Relaxed structures: CdHg2Zn2Te5

In CdHg2Zn2Te5, one Zn atom in 6 (site 2 of 2) was replaced by Li, Al or Sn. All runs used one cell of 30 atoms, in which the atoms and the lattice relaxed.

CdHg2Zn2Te5 (P1), relaxed in r2SCAN:
30
Lattice="0 -7.8089 0.0015 -6.7641 -3.9044 0.0007 -0.0001 2.6064 -18.4963" pbc="T T T"
Te -2.255 -6.505 -17.76
Te -4.51 -2.6 -17.761
Te 0 -2.6 -17.761
Cd -4.51 -7.806 -16.712
Cd -2.255 -3.902 -16.712
Cd 0 0.003 -16.713
Te -4.509 -7.806 -13.895
Te -2.254 -3.902 -13.895
Te 0 0.002 -13.896
Hg -6.763 -9.106 -12.815
Hg -4.509 -5.202 -12.816
Hg -2.254 -1.297 -12.817
Te -4.509 -5.202 -9.996
Te 0 -5.202 -9.996
Te -2.254 -1.297 -9.997
Zn -2.254 -6.503 -9.221
Zn -4.509 -2.599 -9.222
Zn 0 -2.599 -9.222
Te -2.255 -6.507 -6.579
Te -4.51 -2.602 -6.58
Te 0 -2.602 -6.58
Hg -4.51 -7.808 -5.51
Hg -2.255 -3.904 -5.511
Hg 0 0.001 -5.512
Te -4.51 -7.811 -2.69
Te -2.255 -3.907 -2.691
Te 0 -0.002 -2.692
Zn -4.51 -5.208 -1.912
Zn 0 -5.208 -1.911
Zn -2.255 -1.304 -1.912

CdHg2Zn2Te5 (P1), relaxed in PBEsol:
30
Lattice="0.0001 -7.7435 0.002 -6.7083 -3.8717 0.0009 -0.0002 2.5858 -18.3027" pbc="T T T"
Te -2.236 -6.446 -17.568
Te -4.473 -2.574 -17.569
Te 0 -2.574 -17.569
Cd -4.472 -7.736 -16.535
Cd -2.236 -3.864 -16.536
Cd 0 0.007 -16.537
Te -4.472 -7.744 -13.747
Te -2.236 -3.872 -13.748
Te 0 0 -13.748
Hg -4.472 -5.162 -12.686
Hg 0 -5.162 -12.686
Hg -2.236 -1.29 -12.687
Te -4.472 -5.159 -9.89
Te 0 -5.159 -9.89
Te -2.236 -1.287 -9.891
Zn -2.236 -6.449 -9.131
Zn -4.472 -2.577 -9.132
Zn 0 -2.577 -9.131
Te -2.236 -6.452 -6.507
Te -4.472 -2.58 -6.508
Te 0 -2.58 -6.508
Hg -4.472 -7.743 -5.453
Hg -2.236 -3.871 -5.454
Hg 0 0.001 -5.455
Te -4.472 -7.743 -2.658
Te -2.236 -3.872 -2.659
Te 0 0 -2.66
Zn -4.472 -5.162 -1.894
Zn 0 -5.162 -1.894
Zn -2.236 -1.29 -1.895

Li substituting for Zn (site 2 of 2) in CdHg2Zn2Te5 (P1), 1 in 6, relaxed in r2SCAN:
30
Lattice="0 -7.8198 0.0357 -6.7777 -3.9099 0.0178 0 2.6902 -18.4372" pbc="T T T"
Te -4.518 -2.519 -17.679
Te -6.777 -6.432 -17.645
Te -2.26 -6.432 -17.645
Cd -4.518 -7.732 -16.594
Cd -6.773 -3.815 -16.621
Cd -2.264 -3.815 -16.621
Te -4.518 -7.801 -13.788
Te -6.74 -3.832 -13.813
Te -2.297 -3.832 -13.813
Hg -4.518 -5.202 -12.678
Hg -0.055 -5.118 -12.687
Hg -2.205 -1.208 -12.705
Te -4.518 -5.268 -9.906
Te -0.084 -5.124 -9.915
Te -2.175 -1.215 -9.933
Li -4.518 -2.555 -9.337
Zn -2.258 -6.472 -9.218
Zn -0.001 -2.562 -9.236
Te -4.518 -2.588 -6.581
Te -2.257 -6.497 -6.519
Te -0.002 -2.587 -6.537
Hg -4.518 -7.83 -5.485
Hg -6.737 -3.859 -5.498
Hg -2.3 -3.859 -5.498
Te -2.254 -3.914 -2.657
Te -0.005 -0.004 -2.675
Te -4.518 -7.82 -2.642
Zn -6.774 -9.124 -1.862
Zn -4.518 -5.208 -1.892
Zn -2.263 -1.304 -1.897

Li substituting for Zn (site 2 of 2) in CdHg2Zn2Te5 (P1), 1 in 6, relaxed in PBEsol:
30
Lattice="0 -7.7551 0.0397 -6.7196 -3.8775 0.0199 0 2.6785 -18.2174" pbc="T T T"
Te -4.48 -2.491 -17.459
Te -2.24 -6.371 -17.423
Te 0 -2.493 -17.442
Cd -4.48 -7.66 -16.389
Cd -6.714 -3.776 -16.415
Cd -2.246 -3.776 -16.415
Te -4.48 -7.731 -13.609
Te -6.684 -3.796 -13.634
Te -2.275 -3.796 -13.634
Hg -2.191 -1.196 -12.553
Hg -4.48 -5.151 -12.525
Hg -0.049 -5.073 -12.533
Te -4.48 -5.212 -9.77
Te -0.078 -5.078 -9.779
Te -2.161 -1.2 -9.799
Li -4.48 -2.528 -9.263
Zn -2.238 -6.411 -9.098
Zn -0.001 -2.534 -9.118
Te -4.48 -2.563 -6.538
Te -2.237 -6.439 -6.429
Te -0.002 -2.561 -6.449
Hg -4.479 -7.77 -5.424
Hg -6.672 -3.819 -5.436
Hg -2.287 -3.819 -5.437
Te -4.48 -7.754 -2.609
Te -2.237 -3.877 -2.626
Te -0.004 0.001 -2.646
Zn -4.48 -5.162 -1.872
Zn -2.243 -1.288 -1.879
Zn -6.717 -9.043 -1.839

Li substituting for Zn (site 2 of 2) in CdHg2Zn2Te5 (P1), 1 in 6, relaxed in r2SCAN+D3(BJ)-ATM:
30
Lattice="0 -7.7742 0.0301 -6.7399 -3.8871 0.0151 0 2.6618 -18.3594" pbc="T T T"
Te -6.739 -6.408 -17.582
Te -2.247 -6.408 -17.582
Te -4.493 -2.518 -17.613
Cd -6.735 -3.807 -16.554
Cd -2.251 -3.807 -16.554
Cd -4.493 -7.701 -16.532
Te -6.703 -3.82 -13.759
Te -2.284 -3.82 -13.759
Te -4.493 -7.767 -13.738
Hg -4.493 -5.183 -12.622
Hg -0.053 -5.098 -12.629
Hg -2.193 -1.211 -12.644
Te -4.493 -5.235 -9.861
Te -0.075 -5.106 -9.869
Te -2.171 -1.219 -9.884
Li -4.493 -2.549 -9.31
Zn -2.246 -6.442 -9.182
Zn -0.001 -2.554 -9.197
Te -4.493 -2.575 -6.576
Te -2.245 -6.461 -6.495
Te -0.002 -2.574 -6.51
Hg -4.493 -7.793 -5.465
Hg -6.696 -3.836 -5.475
Hg -2.29 -3.836 -5.475
Te -2.242 -3.89 -2.651
Te -0.005 -0.003 -2.666
Te -4.493 -7.775 -2.638
Zn -6.736 -9.07 -1.865
Zn -4.493 -5.177 -1.893
Zn -2.25 -1.296 -1.895

Al substituting for Zn (site 2 of 2) in CdHg2Zn2Te5 (P1), 1 in 6, relaxed in r2SCAN (doubtful: the k-mesh, or the interpolation on it, may be too coarse):
30
Lattice="0.0429 -7.9064 -0.0041 -6.7846 -3.916 -0.0115 -0.0402 2.6259 -18.418" pbc="T T T"
Te -2.258 -6.585 -17.689
Te -4.552 -2.621 -17.681
Te -0.014 -2.642 -17.684
Cd -4.537 -7.896 -16.69
Cd -2.288 -3.959 -16.68
Cd -0.045 -0.018 -16.667
Te -4.501 -7.856 -13.85
Te -2.229 -3.958 -13.842
Te -0.035 -0.019 -13.828
Hg -6.745 -9.219 -12.865
Hg -4.534 -5.219 -12.86
Hg -2.331 -1.343 -12.849
Te -6.74 -9.194 -9.969
Te -4.511 -5.223 -9.964
Te -2.293 -1.321 -9.955
Zn -2.26 -6.587 -9.154
Al -4.548 -2.621 -9.154
Zn -0.013 -2.648 -9.148
Te -2.226 -6.573 -6.536
Te -6.767 -6.549 -6.542
Te -4.519 -2.606 -6.529
Hg -4.51 -7.848 -5.479
Hg -2.232 -3.97 -5.471
Hg -0.055 -0.032 -5.465
Te -4.481 -7.88 -2.66
Te -6.765 -3.905 -2.66
Te -2.241 -3.931 -2.652
Zn -6.758 -9.181 -1.939
Zn -4.506 -5.25 -1.927
Zn -2.253 -1.3 -1.929

Al substituting for Zn (site 2 of 2) in CdHg2Zn2Te5 (P1), 1 in 6, relaxed in PBEsol (doubtful: the k-mesh, or the interpolation on it, may be too coarse):
30
Lattice="0.0396 -7.8388 -0.004 -6.7297 -3.8851 -0.01 -0.0352 2.6035 -18.2226" pbc="T T T"
Te -2.236 -6.527 -17.497
Te -4.512 -2.6 -17.491
Te -0.011 -2.618 -17.492
Cd -4.496 -7.83 -16.515
Cd -2.266 -3.923 -16.503
Cd -0.039 -0.016 -16.489
Te -4.463 -7.801 -13.705
Te -2.218 -3.925 -13.694
Te -0.026 -0.017 -13.68
Hg -6.697 -9.136 -12.723
Hg -4.494 -5.191 -12.715
Hg -2.297 -1.328 -12.709
Te -6.712 -9.104 -9.868
Te -4.475 -5.212 -9.86
Te -2.26 -1.301 -9.855
Zn -2.243 -6.537 -9.061
Al -4.516 -2.605 -9.074
Zn -0.017 -2.625 -9.056
Te -6.709 -6.491 -6.464
Te -2.208 -6.516 -6.459
Te -4.475 -2.58 -6.446
Hg -4.47 -7.782 -5.414
Hg -2.208 -3.931 -5.412
Hg -0.038 -0.02 -5.414
Te -4.45 -7.816 -2.621
Te -6.714 -3.875 -2.631
Te -2.226 -3.899 -2.619
Zn -4.475 -5.207 -1.913
Zn 0.022 -5.222 -1.912
Zn -2.237 -1.291 -1.914

Sn substituting for Zn (site 2 of 2) in CdHg2Zn2Te5 (P1), 1 in 6, spin-polarized, relaxed in r2SCAN:
30
Lattice="0 -7.9501 0.0024 -6.8836 -3.9751 0.0012 0 2.6558 -18.3215" pbc="T T T"
Te -4.589 -2.647 -17.582
Te -2.29 -6.615 -17.537
Te -0.005 -2.639 -17.539
Cd -4.589 -7.956 -16.577
Cd -6.87 -3.959 -16.56
Cd -2.308 -3.959 -16.56
Te -4.589 -8.028 -13.75
Te -6.817 -3.935 -13.738
Te -2.362 -3.935 -13.738
Hg -4.589 -5.401 -12.729
Hg -0.082 -5.248 -12.726
Hg -2.213 -1.273 -12.727
Te -4.589 -5.717 -9.917
Te -0.362 -5.086 -9.915
Te -1.932 -1.111 -9.916
Sn -4.589 -2.648 -9.59
Zn -2.295 -6.621 -9.031
Zn 0 -2.646 -9.032
Te -4.589 -2.653 -6.605
Te -6.879 -6.62 -6.411
Te -2.299 -6.62 -6.411
Hg -4.589 -7.994 -5.463
Hg -6.858 -3.951 -5.463
Hg -2.32 -3.951 -5.463
Te -4.589 -7.967 -2.628
Te -6.876 -3.966 -2.629
Te -2.302 -3.966 -2.629
Zn -4.589 -5.304 -1.902
Zn -0.004 -5.297 -1.87
Zn -2.291 -1.322 -1.871

Sn substituting for Zn (site 2 of 2) in CdHg2Zn2Te5 (P1), 1 in 6, spin-polarized, relaxed in PBEsol:
30
Lattice="0.0001 -7.8825 0.0026 -6.8218 -3.9411 0.0014 0.0001 2.6336 -18.1961" pbc="T T T"
Te -4.548 -2.621 -17.456
Te -2.27 -6.558 -17.416
Te -0.003 -2.617 -17.418
Cd -4.548 -7.886 -16.467
Cd -6.809 -3.926 -16.454
Cd -2.286 -3.926 -16.454
Te -4.548 -7.94 -13.664
Te -6.771 -3.911 -13.653
Te -2.324 -3.911 -13.653
Hg -4.547 -5.326 -12.682
Hg -0.056 -5.219 -12.682
Hg -2.217 -1.278 -12.684
Te -4.548 -5.635 -9.876
Te -0.331 -5.058 -9.876
Te -1.943 -1.116 -9.878
Sn -4.548 -2.624 -9.414
Zn -2.273 -6.565 -8.978
Zn -0.001 -2.624 -8.979
Te -4.548 -2.628 -6.471
Te -6.819 -6.564 -6.377
Te -2.277 -6.564 -6.377
Hg -4.548 -7.896 -5.405
Hg -6.818 -3.931 -5.406
Hg -2.278 -3.931 -5.406
Te -4.548 -7.896 -2.598
Te -6.818 -3.935 -2.599
Te -2.278 -3.935 -2.599
Zn -4.548 -5.26 -1.888
Zn -0.004 -5.252 -1.858
Zn -2.27 -1.311 -1.859

Sn substituting for Zn (site 2 of 2) in CdHg2Zn2Te5 (P1), 1 in 6, spin-polarized, relaxed in r2SCAN+D3(BJ)-ATM:
30
Lattice="0 -7.9144 0.003 -6.8519 -3.9572 0.0015 0 2.645 -18.2081" pbc="T T T"
Te -4.568 -2.636 -17.477
Te -2.278 -6.583 -17.427
Te -0.006 -2.626 -17.428
Cd -4.568 -7.921 -16.477
Cd -6.838 -3.94 -16.454
Cd -2.298 -3.94 -16.454
Te -4.568 -8.003 -13.663
Te -6.774 -3.909 -13.646
Te -2.362 -3.909 -13.646
Hg -4.568 -5.395 -12.645
Hg -0.095 -5.212 -12.641
Hg -2.189 -1.255 -12.643
Te -4.568 -5.705 -9.844
Te -0.371 -5.057 -9.841
Te -1.913 -1.1 -9.843
Sn -4.568 -2.637 -9.598
Zn -2.284 -6.591 -8.954
Zn 0 -2.634 -8.955
Te -4.568 -2.643 -6.609
Te -6.847 -6.59 -6.351
Te -2.289 -6.59 -6.351
Hg -4.568 -7.98 -5.434
Hg -6.811 -3.921 -5.434
Hg -2.325 -3.921 -5.434
Te -4.568 -7.936 -2.611
Te -6.842 -3.946 -2.611
Te -2.294 -3.946 -2.611
Zn -4.568 -5.282 -1.9
Zn -0.005 -5.272 -1.863
Zn -2.279 -1.315 -1.865
